Relaxed structures: La2Co2AlSi

In La2Co2AlSi, every Co atom was replaced by Ni or Rh. Each began in the structure of La2Co2AlSi, and the atoms and the lattice relaxed within its symmetry.

La2Co2AlSi (P4mm), relaxed in AM05 (VASP):
{"group": "P4mm", "cell": {"a": 4.05, "c": 7.237}, "sites": [["Al", "1a", 0, 0, 0.5227], ["Co", "2c", 0, 0.5, 0.6977], ["La", "1a", 0, 0, 0.9987], ["La", "1b", 0.5, 0.5, 0.3714], ["Si", "1b", 0.5, 0.5, 0.8471]]}

La2Co2AlSi (P4mm), relaxed in TM (VASP):
{"group": "P4mm", "cell": {"a": 4.056, "c": 7.284}, "sites": [["Al", "1a", 0, 0, 0.5233], ["Co", "2c", 0, 0.5, 0.697], ["La", "1a", 0, 0, 0.9989], ["La", "1b", 0.5, 0.5, 0.3718], ["Si", "1b", 0.5, 0.5, 0.8473]]}

La2Co2AlSi (P4mm), relaxed in HISS (our DFT code):
{"group": "P4mm", "cell": {"a": 4.064, "c": 7.548}, "sites": [["Al", "1a", 0, 0, 0.537], ["Co", "2c", 0, 0.5, 0.6974], ["La", "1a", 0, 0, 0.9879], ["La", "1b", 0.5, 0.5, 0.3833], ["Si", "1b", 0.5, 0.5, 0.8324]]}

La2Co2AlSi (P4mm), relaxed in HSE06 (our DFT code):
{"group": "P4mm", "cell": {"a": 4.063, "c": 7.543}, "sites": [["Al", "1a", 0, 0, 0.5335], ["Co", "2c", 0, 0.5, 0.6972], ["La", "1a", 0, 0, 0.9889], ["La", "1b", 0.5, 0.5, 0.382], ["Si", "1b", 0.5, 0.5, 0.8364]]}

La2Ni2AlSi (P4mm), relaxed in PBEsol (our DFT code):
{"group": "P4mm", "cell": {"a": 4.152, "c": 7.005}, "sites": [["Al", "1a", 0, 0, 0.52], ["La", "1a", 0, 0, 0.0015], ["La", "1b", 0.5, 0.5, 0.3684], ["Ni", "2c", 0, 0.5, 0.6973], ["Si", "1b", 0.5, 0.5, 0.8508]]}

La2Ni2AlSi (P4mm), relaxed in AM05 (VASP):
{"group": "P4mm", "cell": {"a": 4.154, "c": 7.005}, "sites": [["Al", "1a", 0, 0, 0.5205], ["La", "1a", 0, 0, 0.0008], ["La", "1b", 0.5, 0.5, 0.3689], ["Ni", "2c", 0, 0.5, 0.6974], ["Si", "1b", 0.5, 0.5, 0.8503]]}

La2Ni2AlSi (P4mm), relaxed in HSE06 (our DFT code):
{"group": "P4mm", "cell": {"a": 4.189, "c": 7.178}, "sites": [["Al", "1a", 0, 0, 0.5273], ["La", "1a", 0, 0, 0.9953], ["La", "1b", 0.5, 0.5, 0.3749], ["Ni", "2c", 0, 0.5, 0.6974], ["Si", "1b", 0.5, 0.5, 0.8431]]}

La2Rh2AlSi (P4mm), relaxed in PBEsol (our DFT code):
{"group": "P4mm", "cell": {"a": 4.176, "c": 7.314}, "sites": [["Al", "1a", 0, 0, 0.5096], ["La", "1a", 0, 0, 0.0076], ["La", "1b", 0.5, 0.5, 0.3629], ["Rh", "2c", 0, 0.5, 0.6968], ["Si", "1b", 0.5, 0.5, 0.8618]]}

La2Rh2AlSi (P4mm), relaxed in AM05 (VASP):
{"group": "P4mm", "cell": {"a": 4.171, "c": 7.324}, "sites": [["Al", "1a", 0, 0, 0.5097], ["La", "1a", 0, 0, 0.0069], ["La", "1b", 0.5, 0.5, 0.3635], ["Rh", "2c", 0, 0.5, 0.6969], ["Si", "1b", 0.5, 0.5, 0.8613]]}

La2Rh2AlSi (P4mm), relaxed in TM (VASP):
{"group": "P4mm", "cell": {"a": 4.191, "c": 7.338}, "sites": [["Al", "1a", 0, 0, 0.5096], ["La", "1a", 0, 0, 0.0073], ["La", "1b", 0.5, 0.5, 0.3635], ["Rh", "2c", 0, 0.5, 0.6962], ["Si", "1b", 0.5, 0.5, 0.8626]]}

La2Rh2AlSi (P4mm), relaxed in HISS (our DFT code):
{"group": "P4mm", "cell": {"a": 4.191, "c": 7.532}, "sites": [["Al", "1a", 0, 0, 0.5199], ["La", "1a", 0, 0, 0.9999], ["La", "1b", 0.5, 0.5, 0.3713], ["Rh", "2c", 0, 0.5, 0.6964], ["Si", "1b", 0.5, 0.5, 0.8515]]}

La2Rh2AlSi (P4mm), relaxed in HSE06 (our DFT code):
{"group": "P4mm", "cell": {"a": 4.197, "c": 7.507}, "sites": [["Al", "1a", 0, 0, 0.5172], ["La", "1a", 0, 0, 0.0009], ["La", "1b", 0.5, 0.5, 0.3705], ["Rh", "2c", 0, 0.5, 0.6963], ["Si", "1b", 0.5, 0.5, 0.8541]]}

La2Rh2AlSi (P4mm), held on the lattice of La2Co2AlSi, relaxed in r2SCAN (our DFT code):
{"group": "P4mm", "cell": {"a": 4.075, "c": 7.474}, "sites": [["Al", "1a", 0, 0, 0.5125], ["La", "1a", 0, 0, 0.0113], ["La", "1b", 0.5, 0.5, 0.3578], ["Rh", "2c", 0, 0.5, 0.697], ["Si", "1b", 0.5, 0.5, 0.8598]]}

La2Rh2AlSi (P4mm), held on the lattice of La2Co2AlSi, relaxed in PBEsol (our DFT code):
{"group": "P4mm", "cell": {"a": 4.051, "c": 7.233}, "sites": [["Al", "1a", 0, 0, 0.5049], ["La", "1a", 0, 0, 0.0171], ["La", "1b", 0.5, 0.5, 0.3523], ["Rh", "2c", 0, 0.5, 0.6969], ["Si", "1b", 0.5, 0.5, 0.8671]]}

La2Rh2AlSi (P4mm), held on the lattice of La2Co2AlSi, relaxed in AM05 (VASP):
{"group": "P4mm", "cell": {"a": 4.05, "c": 7.237}, "sites": [["Al", "1a", 0, 0, 0.5051], ["La", "1a", 0, 0, 0.0161], ["La", "1b", 0.5, 0.5, 0.3532], ["Rh", "2c", 0, 0.5, 0.6971], ["Si", "1b", 0.5, 0.5, 0.8667]]}

La2Rh2AlSi (P4mm), held on the lattice of La2Co2AlSi, relaxed in TM (VASP):
{"group": "P4mm", "cell": {"a": 4.056, "c": 7.287}, "sites": [["Al", "1a", 0, 0, 0.5054], ["La", "1a", 0, 0, 0.016], ["La", "1b", 0.5, 0.5, 0.3537], ["Rh", "2c", 0, 0.5, 0.6964], ["Si", "1b", 0.5, 0.5, 0.8674]]}

La2Rh2AlSi (P4mm), held on the lattice of La2Co2AlSi, relaxed in HSE06 (our DFT code):
{"group": "P4mm", "cell": {"a": 4.063, "c": 7.544}, "sites": [["Al", "1a", 0, 0, 0.5154], ["La", "1a", 0, 0, 0.0067], ["La", "1b", 0.5, 0.5, 0.3638], ["Rh", "2c", 0, 0.5, 0.6965], ["Si", "1b", 0.5, 0.5, 0.8562]]}
